Crystal record: Cr3Mn3Ir2 (P-6m2)

This crystal was derived from Cr3Fe3Ir2 (P-6m2; itself made from Mn3Pt by substitution) by replacing Fe by Mn.

How was it computed?
We optimised the atoms and lattice with plane-wave LDA in Quantum ESPRESSO, keeping the symmetry. For comparison we relaxed it with the machine-learned potential SevenNet-l3i5 and r2SCAN+rVV10 (our DFT code).

Computing times, on virtual CPUs of a shared Intel Xeon (Granite Rapids) server
Method | k-points | One run
LDA (Quantum ESPRESSO) | 8×8×9 | 1.9 min on 8 CPUs
r2SCAN+rVV10 (our DFT code) | 8×8×9 | not given
SevenNet-l3i5 | n/a | under 1 s on 1 CPU
One run is the wall time to compute the 8-atom cell from scratch, at fixed geometry with those k-points, plus any analysis of its bands, orbitals and charges, which differs between methods.

The density of states is a broadened average over interpolated bands, and can be 20% or more from the value at the Fermi level itself. The properties listed below are for a state with no moment on Cr or Mn. The formation energy's elemental references include antiferromagnetic fcc Mn.

What does the calculation predict?
Property | LDA | SevenNet-l3i5 | r2SCAN+rVV10
Formation energy (eV/atom) | −0.089 | −0.175 | 0.197
Volume per atom (Å³) | 11.39 | 12.13 | 11.69
Bulk modulus (GPa) | n/a | 252 | n/a
Density of states at E_F (states/eV per atom) | 1.19 | n/a | 1.20

It has no band gap in LDA, and the states at the Fermi level are mainly Mn d and Cr d.

What is known of its stability?
At 0 K, SevenNet-l3i5 finds no imaginary vibration in a supercell of 64 atoms.

Where are the atoms?
The crystal is hexagonal (P-6m2). Its primitive cell in extended XYZ format, in Å:
8
Lattice="5.1071 0 0 -2.5535 4.4229 0 0 0 4.0347" pbc="T T T"
Cr 2.554 2.883 0
Cr 1.334 0.77 0
Cr 3.773 0.77 0
Mn 2.554 0.076 2.017
Mn 3.764 2.173 2.017
Mn 1.343 2.173 2.017
Ir 0 0 2.017
Ir 0 2.949 0